Monoclinic AuNiO2 from first principles

AuNiO2 was built from AgNiO2 (C2/c) by replacing Ag by Au.

Method
The geometry is from r2SCAN (VASP, 520 eV cutoff) under symmetry constraints. Values from PBEsol (VASP) and the machine-learned potential CHGNet 0.3.0 follow a separate relaxation.

Computing times, on virtual CPUs of a shared Intel Xeon server
Method | k-points | One run
r2SCAN (VASP) | 14×8×14 | not given
PBEsol (VASP) | 14×8×14 | not given
MS-PBEl (VASP) | 14×8×14 | not given
CHGNet 0.3.0 | n/a | under 1 s on 1 CPU
PBEsol+DMFT (w2dynamics) | 12×8×12 | 11 min on 8 CPUs
One run is the wall time to compute the 8-atom cell from scratch, at fixed geometry with those k-points, plus any analysis of its bands, orbitals and charges, which differs between methods. DMFT's k-points and times are for primitive cells, which can have fewer atoms, and one run covers its bands and all the iterations of its loop.

r2SCAN tends to overstate a metal's moments. r2SCAN often misses the gap of magnetic compounds like this one. The density of states is a broadened average over interpolated bands, and can be 20% or more from the value at the Fermi level itself. Bulk AuNiO2 was computed with parallel spins. At its relaxed geometry under PBEsol, one antiparallel start ends within 15 meV per magnetic atom, so the true order is left open. That test may not hold for r2SCAN, which finds much larger moments.

Structure
The crystal is monoclinic (C2/c). Its primitive cell in extended XYZ format, in Å:
8
Lattice="0 3.0073 0 -1.6912 0 4.994 6.1758 -1.5036 -0.0028" pbc="T T T"
O 1.857 0.597 0.573
O 2.627 0.907 4.419
O 3.473 -0.907 1.922
O 1.012 2.41 3.07
Ni 2.242 0.752 2.496
Ni 3.088 -0.752 -0.001
Au -0.846 0 2.497
Au 0 0 0

Properties
Property | r2SCAN | PBEsol | CHGNet 0.3.0
Formation energy (eV/atom) | −0.735 | n/a | n/a
Spin moment per atom (μB) | 0.34 | 0.19 | n/a
Volume per atom (Å³) | 11.59 | n/a | 12.15
Density of states at E_F (states/eV per atom) | 0.40 | 0.44 | n/a

It has no band gap in r2SCAN, and the states at the Fermi level are mainly Ni d and O p. Dynamical mean-field theory (PBEsol+DMFT in w2dynamics; U = 8.9 eV and J = 0.93 eV on Ni d; a static U of 8 eV on O p) describes the paramagnet at 600 K. Such results depend on U and J, and some true Mott insulators stay metals. The paramagnet is a metal whose quasiparticles are damped, so its mass enhancement is rough. It has a mass enhancement of 2.6 and unscreened d moments of up to 1.6 μB.

Stability
At 0 K, CHGNet 0.3.0 finds it unstable, with imaginary vibration at the zone centre (down to 302i cm⁻¹).